Trigonal HfMoCN from first principles

The starting structure is that of TaN (P-62m), with half of the N replaced by C and Ta replaced by equal parts of Hf and Mo in one ordered arrangement.

We optimised the atoms and lattice with plane-wave r2SCAN in our DFT code, keeping the symmetry. For comparison we relaxed it with PBEsol (our DFT code).

Computing times, on virtual CPUs of a shared AMD EPYC server
Method | k-points | One run
r2SCAN (our DFT code) | 7×7×5 | 71 s on 1 CPU
PBEsol (our DFT code) | 7×7×5 | 46 s on 1 CPU
r2SCAN+SOC (VASP) | 7×7×5 | not given
TASK (VASP) | 7×7×5 | not given
HSE06 (our DFT code) | 7×7×5 | 1.6 min on 8 CPUs
PBEsol+DMFT (w2dynamics) | 8×8×6 | not given
One run is the wall time to compute the 12-atom cell from scratch, at fixed geometry with those k-points, plus any analysis of its bands, orbitals and charges, which differs between methods. DMFT's k-points and times are for primitive cells, which can have fewer atoms, and one run covers its bands and all the iterations of its loop.

The formation energy's elemental references include diamond-cubic C. The resistivity is only the part that phonons cause in a perfect, ordered crystal, by the Boltzmann equation with harmonic phonons and no thermal expansion. In tests, half of 74 compounds measured 1.1 to 2 times r2SCAN's value, or 1.2 to 2.1 times PBEsol's, in part from their defects. A quarter measured more, carbides often several times as much, and a few about a third less than was computed. Spin-orbit coupling is left out, and can matter with Hf: in tests with Ta, W, Re, Ir and Pt, leaving it out put the resistivity 4 to 36% low. With a mean free path under about 3 nm a real metal's resistivity begins to saturate. That is left out, and may be why PBEsol puts titanium's and vanadium's about 25% high. Vanadium's is 60% high in r2SCAN, which makes its coupling too strong. The mean over directions is the inverse of the mean conductivity, and is near a polycrystal's value.

Property | r2SCAN | PBEsol
Formation energy (eV/atom) | −0.623 | −0.598
Volume per atom (Å³) | 11.92 | 11.69
Resistivity from phonons at 300 K (mean over directions), in μΩ cm | 100 | 106
Bulk modulus (GPa) | n/a | 264

It has no band gap in r2SCAN, and the states at the Fermi level are mainly Mo d and Hf d. It has none in HSE06 either. Dynamical mean-field theory (PBEsol+DMFT in w2dynamics; U = 3.7 eV and J = 0.53 eV on Mo d; a static U of 6 eV on N p) describes the paramagnet at 600 K. Such results depend on U and J, and some true Mott insulators stay metals. The paramagnet is a Fermi liquid. It has a mass enhancement of 1.1 and no large unscreened d moment.

At 0 K, r2SCAN finds no imaginary vibration in a supercell of 96 atoms.

The crystal is trigonal (P31m). Its primitive cell in extended XYZ format, in Å:
12
Lattice="5.2916 0 0 -2.6458 4.5826 0 0 0 5.9" pbc="T T T"
C 2.207 0 5.795
C 1.542 2.672 5.795
C -1.103 1.911 5.795
N 2 0 3.019
N 1.646 2.851 3.019
N -1 1.732 3.019
Mo 0 0 2.918
Mo 0 3.055 4.472
Mo 2.646 1.528 4.472
Hf 0 0 5.888
Hf 0 3.055 1.504
Hf 2.646 1.528 1.504